Crystal record: AlB4Sb3P2 (Fmm2)

This crystal was built from AlB4N3P2 (Fmm2; itself made from BN by substitution) by replacing N by Sb.

How was it computed?
We optimised the atoms and lattice with plane-wave r2SCAN+rVV10 in VASP, keeping the symmetry.

Computing times, on virtual CPUs of a shared Intel Xeon server
Method | k-points | One run
r2SCAN+rVV10 (VASP) | 9×9×9 | 3.7 min on 8 CPUs
rMGGAC (VASP) | 9×9×9 | 3.1 min on 8 CPUs
r2SCAN (VASP) | 9×9×9 | 18 min on 2 CPUs
HSE06 (VASP) | 5×5×5 | 20 min on 16 CPUs
One run is the wall time to compute the 10-atom cell from scratch, at fixed geometry with those k-points, plus any analysis of its bands, orbitals and charges, which differs between methods.

An atom moved by 1.3 Å as the cell relaxed, so its bonds may not be those that it was built with. The cell's proportions changed by 60% as it relaxed. A machine-learned potential finds that this structure, once disturbed, distorts and gains at least 354 meV per atom. The formation energy's elemental references include orthorhombic P. The density of states is a broadened average over interpolated bands, and can be 20% or more from the value at the Fermi level itself.

What does the calculation predict?
Property | r2SCAN+rVV10
Formation energy (eV/atom) | 0.574
Volume per atom (Å³) | 20.06
Density of states at E_F (states/eV per atom) | 0.27

It has no band gap in r2SCAN+rVV10, and the states at the Fermi level are mainly Sb p and B p.

What is known of its stability?
In r2SCAN+rVV10 it is unstable against its elements.

Where are the atoms?
{"space_group": "Fmm2 (No. 42)", "abc_angstrom": [3.383, 6.431, 36.881], "angles": [90, 90, 90], "sites": [["B", "4a", 0, 0, 0.9686], ["B", "4a", 0, 0, 0.2307], ["B", "4a", 0, 0, 0.8037], ["B", "4a", 0, 0, 0.396], ["Sb", "4a", 0, 0, 0.1701], ["Sb", "4a", 0, 0, 0.3373], ["Sb", "4a", 0, 0, 0.5041], ["Al", "4a", 0, 0, 0.5826], ["P", "4a", 0, 0, 0.7544], ["P", "4a", 0, 0, 0.9192]]}